Relaxed structures: Ge2ZnO2Cl2

In Ge2ZnO2Cl2, a fraction x of the Cl atoms was replaced by Br. Every composition used one cell of 14 atoms with 4 of these sites, and the atoms and the lattice relaxed.

Ge2ZnO2Cl2 (P-1), relaxed in r2SCAN+rVV10 (VASP):
{"group": "P-1", "cell": {"a": 3.386, "b": 6.103, "c": 6.507, "alpha": 73.12, "beta": 74.99, "gamma": 73.93}, "sites": [["Cl", "2i", 0.4237, 0.8722, 0.2813], ["Ge", "2i", 0.1839, 0.4185, 0.2156], ["O", "2i", 0.1968, 0.6656, 0.9409], ["Zn", "1a", 0, 0, 0]]}

Ge2ZnO2Cl2 (P-1), relaxed in rev-vdW-DF2 (VASP):
{"group": "P-1", "cell": {"a": 3.451, "b": 6.084, "c": 6.527, "alpha": 72.56, "beta": 74.69, "gamma": 73.52}, "sites": [["Cl", "2i", 0.4268, 0.8612, 0.2853], ["Ge", "2i", 0.1821, 0.4184, 0.2186], ["O", "2i", 0.1967, 0.6688, 0.938], ["Zn", "1a", 0, 0, 0]]}

Ge4Zn2O4BrCl3 (P1), relaxed in rev-vdW-DF2 (VASP):
14
Lattice="5.8256 1.742 -0.0332 -1.5639 -1.7415 -6.1853 0.0002 6.9671 -0.0004" pbc="T T T"
Zn 4.262 3.506 -6.185
Zn 4.255 6.946 -6.196
O 0.467 1.744 -5.799
O 0.456 5.225 -5.817
Ge 1.209 -0.009 -4.867
Ge 1.224 3.492 -4.865
Cl 3.89 1.738 -4.476
Cl 3.89 5.231 -4.452
Br 0.382 1.744 -1.894
Cl 0.374 5.223 -1.727
Ge 3.043 3.483 -1.341
Ge 3.046 6.967 -1.35
O 3.793 1.735 -0.397
O 3.802 5.232 -0.384

Ge2ZnO2BrCl (P-1), relaxed in rev-vdW-DF2 (VASP):
{"group": "P-1", "cell": {"a": 6.079, "b": 6.723, "c": 7.03, "alpha": 74.97, "beta": 73.23, "gamma": 72.41}, "sites": [["Br", "2i", 0.1529, 0.6951, 0.2868], ["Cl", "2i", 0.1413, 0.7263, 0.7827], ["Ge", "2i", 0.416, 0.2114, 0.0924], ["Ge", "2i", 0.4196, 0.2106, 0.5941], ["O", "2i", 0.3311, 0.0598, 0.9031], ["O", "2i", 0.3311, 0.0601, 0.4014], ["Zn", "1a", 0, 0, 0], ["Zn", "1b", 0, 0, 0.5]]}

Ge4Zn2O4Br3Cl (P1), relaxed in rev-vdW-DF2 (VASP):
14
Lattice="5.8073 1.7766 0.0052 -1.6013 -1.7757 -6.3373 0.0001 7.1058 -0.0009" pbc="T T T"
Zn 4.204 0.023 -6.3
Zn 4.199 3.532 -6.309
O 0.41 1.771 -5.953
O 0.418 5.336 -5.941
Ge 1.157 0 -5.003
Ge 1.16 3.558 -5.009
Cl 3.815 1.779 -4.588
Br 3.793 5.329 -4.416
Br 0.42 1.772 -1.904
Br 0.417 5.333 -1.881
Ge 3.033 3.546 -1.317
Ge 3.05 7.111 -1.317
O 3.791 1.777 -0.356
O 3.784 5.329 -0.369

Ge2ZnO2Br2 (P-1), relaxed in r2SCAN+rVV10 (VASP):
{"group": "P-1", "cell": {"a": 3.534, "b": 6.087, "c": 6.797, "alpha": 98.51, "beta": 105.04, "gamma": 106.84}, "sites": [["Br", "2i", 0.2805, 0.8536, 0.7074], ["Ge", "2i", 0.3899, 0.5807, 0.2039], ["O", "2i", 0.1381, 0.3346, 0.9424], ["Zn", "1a", 0, 0, 0]]}

Ge2ZnO2Br2 (P-1), relaxed in rev-vdW-DF2 (VASP):
{"group": "P-1", "cell": {"a": 3.588, "b": 6.07, "c": 6.829, "alpha": 98.76, "beta": 105.23, "gamma": 107.19}, "sites": [["Br", "2i", 0.2724, 0.8429, 0.7019], ["Ge", "2i", 0.3945, 0.5826, 0.207], ["O", "2i", 0.1356, 0.3306, 0.9408], ["Zn", "1a", 0, 0, 0]]}
